Computed properties of Ti2Pd3Au4 (C2/m)

Ti2Pd3Au4 was built from Hf2Pd3Au4 (C2/m) by replacing Hf by Ti.

Method
r2SCAN: meta-GGA DFT, gave the structure
HSE06: hybrid DFT, relaxed for itself
PBEsol: plane-wave DFT, relaxed for itself
HISS+SOC: hybrid DFT, at the r2SCAN geometry

Computing times, on virtual CPUs of a shared AMD EPYC server
Method | k-points | One run
r2SCAN | 9×9×4 | 2 min on 1 CPU
PBEsol | 9×9×4 | 70 s on 1 CPU
r2SCAN+SOC | 9×9×4 | 2.3 min on 4 CPUs
HISS+SOC | 9×9×4 | 5.6 min on 16 CPUs
HSE06 | 9×9×4 | 2.2 min on 8 CPUs
One run is the wall time to compute the 9-atom cell from scratch, at fixed geometry with those k-points, plus any analysis of its bands, orbitals and charges, which differs between methods.

HSE06 tends to make a metal's bands too wide and its moments too large, so a GGA is often nearer to measurement. HISS+SOC tends to make a metal's bands too wide and its moments too large, so a GGA is often nearer to measurement. HISS is a doubly range-separated hybrid on PBE, with exact exchange only at middle range. The density of states is a broadened average over interpolated bands, and can be 20% or more from the value at the Fermi level itself.

Structure
data_Ti2Pd3Au4
_symmetry_space_group_name_H-M 'C2/m'
_symmetry_Int_Tables_number 12
_cell_length_a 9.133
_cell_length_b 3.918
_cell_length_c 8.554
_cell_angle_alpha 90
_cell_angle_beta 110.23
_cell_angle_gamma 90
loop_
_atom_site_label
_atom_site_fract_x
_atom_site_fract_y
_atom_site_fract_z
Pd1 0 0 0
Pd2 0.325 0 0.4368
Ti1 0.6716 0 0.2335
Au1 0.0027 0 0.3317
Au2 0.3342 0 0.1092

Properties
Property | r2SCAN | HSE06 | PBEsol | HISS+SOC
Formation energy (eV/atom) | −0.481 | −0.508 | −0.495 | n/a
Volume per atom (Å³) | 15.96 | 15.91 | 15.59 | n/a
Density of states at E_F (states/eV per atom) | 0.42 | 0.28 | 0.43 | 0.29
Highest phonon at Γ (cm⁻¹) | n/a | n/a | 227 | n/a

It has no band gap in r2SCAN. It has none in HISS+SOC or HSE06 either.

Stability
At 0 K, PBEsol finds no imaginary vibration at the zone centre.